Relaxed structures: AgAl

Films of AgAl with (11-20) faces were cut to different thicknesses. Each has the bulk's composition, and bare surfaces. The in-plane lattice was held at the bulk's, and all atoms relaxed.

The (11-20) surface of AgAl (P-6m2), 4.4 Å film, relaxed in PBEsol (GPAW):
6
Lattice="4.336 0 0 0 5.0917 0 0 0 15.9212" pbc="T T F"
Al 0 2.434 6.521
Ag 2.168 0.963 6.566
Ag 2.168 3.492 7.961
Al 0 4.989 7.961
Ag 2.168 0.963 9.356
Al 0 2.434 9.4

The (11-20) surface of AgAl (P-6m2), 5.8 Å film, relaxed in PBEsol (GPAW):
8
Lattice="4.336 0 0 0 5.0917 0 0 0 17.3819" pbc="T T F"
Ag 2.168 0.957 6.665
Al 0 2.439 6.73
Al 0 4.991 7.749
Ag 2.168 3.494 7.839
Ag 2.168 0.948 9.543
Al 0 2.445 9.633
Ag 2.168 3.503 10.716
Al 0 4.985 10.652

The (11-20) surface of AgAl (P-6m2), 7.3 Å film, relaxed in PBEsol (GPAW):
10
Lattice="4.336 0 0 0 5.0917 0 0 0 18.8425" pbc="T T F"
Ag 2.168 0.948 6.607
Al 0 2.459 6.56
Ag 2.168 3.457 7.909
Al 0 5.032 7.853
Ag 2.168 0.867 9.421
Al 0 2.495 9.421
Ag 2.168 3.457 10.933
Al 0 5.032 10.989
Ag 2.168 0.948 12.236
Al 0 2.459 12.282

The (11-20) surface of AgAl (P-6m2), 8.8 Å film, relaxed in PBEsol (GPAW):
12
Lattice="4.336 0 0 0 5.0917 0 0 0 20.3031" pbc="T T F"
Ag 2.168 0.959 6.643
Al 0 2.462 6.575
Al 0 5.018 7.83
Ag 2.168 3.471 7.899
Al 0 2.508 9.449
Ag 2.168 0.858 9.452
Ag 2.168 3.404 10.851
Al 0 5.054 10.854
Ag 2.168 0.925 12.404
Al 0 2.472 12.473
Ag 2.168 3.505 13.66
Al 0 5.007 13.728
